Computed properties of CuZn2Si (Pmm2)

CuZn2Si was built from CuZn2Al (Pmm2) by replacing Al by Si.

How was it computed?
Our DFT code relaxed the cell in r2SCAN, with our DFT code's soft PAW datasets, plane waves to 500 eV, Gaussian smearing of 0.1 eV. A copy was also relaxed with PBEsol (our DFT code).

Computing times, on virtual CPUs of a shared AMD EPYC server
Method | k-points | One run
r2SCAN (our DFT code) | 15×10×9 | 66 s on 1 CPU
PBEsol (our DFT code) | 15×10×9 | 44 s on 1 CPU
One run is the wall time to compute the 4-atom cell from scratch, at fixed geometry with those k-points, plus any analysis of its bands, orbitals and charges, which differs between methods.

The plasma energy is the unscreened one, from the bands' slopes on the Fermi surface, which was sampled on a fine grid of its own, and not on the k-mesh. It is not the plasmon's energy, which is shifted by transitions between bands. Among metals that have been measured, Drude fits to optical data mostly come within 10% of such values for simple and noble metals. They are up to about 40% lower for transition metals and their compounds, and lower still for strongly correlated ones. The mean over directions is a root mean square. The product ρλ of resistivity and mean free path follows from the Fermi surface alone, which was sampled on a fine grid of its own, and not on the k-mesh. It assumes one mean free path λ for all electrons, and gives neither ρ nor λ by itself. The smaller it is, the less resistivity a thin film's or wire's surfaces add. As a guide to real films it is rough: among metals that have been measured, fits to resistivity against thickness match it for some, and are larger for most, at times tenfold. The mean over directions is a harmonic one.

Where are the atoms?
The crystal is orthorhombic (Pmm2). Its primitive cell in fractional coordinates:
a, b, c = 2.595, 4.283, 4.912 Å; α, β, γ = 90°, 90°, 90°
Si 0.5 0.5 0.8606
Cu 0 0 0.9903
Zn 0 0.5 0.3413
Zn 0.5 0 0.4996

What is known of its stability?
At 0 K, PBEsol finds an imaginary vibration in a supercell of 180 atoms, which may only come from too few k-points, though PBEsol in the program VASP finds no imaginary vibration at the zone centre. In r2SCAN it is unstable against its elements.

What does the calculation predict?
Formation energy (eV/atom): r2SCAN gives 0.191, PBEsol gives 0.118
Volume per atom (Å³): r2SCAN gives 13.65, PBEsol gives 13.47
Drude plasma energy (mean over directions), in eV: r2SCAN gives 8.24, PBEsol gives 8.28
Resistivity times mean free path, ρλ (mean over directions), in 10⁻¹⁶ Ω m²: r2SCAN gives 8.41, PBEsol gives 8.13

It has no band gap in r2SCAN. OptB88-vdW in the program VASP has no result, as it relaxes the crystal to another structure. r2SCAN+SOC in our DFT code has no result, as its relaxation didn't settle in 14 steps.